Relaxed structures: HfZrSe2Te2

Biaxial strain was applied to a sheet of HfZrSe2Te2 in its plane. Positive strain is tensile. Only the atoms relaxed in the strained cells.

A sheet of HfZrSe2Te2, -1.5% biaxial strain in its plane, relaxed in PBEsol (VASP):
6
Lattice="3.7424 0 0 0 6.4948 0 0 0 16.4113" pbc="T T F"
Se 1.871 1.113 6.494
Se 0 4.308 6.51
Zr 0 0.002 8.013
Hf 1.871 3.244 8.018
Te 0 2.171 9.92
Te 1.871 5.398 9.924

A sheet of HfZrSe2Te2, +1.5% biaxial strain in its plane, relaxed in PBEsol (VASP):
6
Lattice="3.8564 0 0 0 6.6926 0 0 0 16.4113" pbc="T T F"
Se 1.928 1.149 6.553
Se 0 4.434 6.571
Zr 0 0 8.004
Hf 1.928 3.343 8.023
Te 0 2.237 9.865
Te 1.928 5.569 9.864

A sheet of HfZrSe2Te2, +3% biaxial strain in its plane, relaxed in PBEsol (VASP):
6
Lattice="3.9134 0 0 0 6.7915 0 0 0 16.4113" pbc="T T F"
Se 1.957 1.168 6.581
Se 0 4.497 6.6
Hf 1.957 3.392 8.025
Zr 0 6.791 7.999
Te 0 2.269 9.84
Te 1.957 5.654 9.836
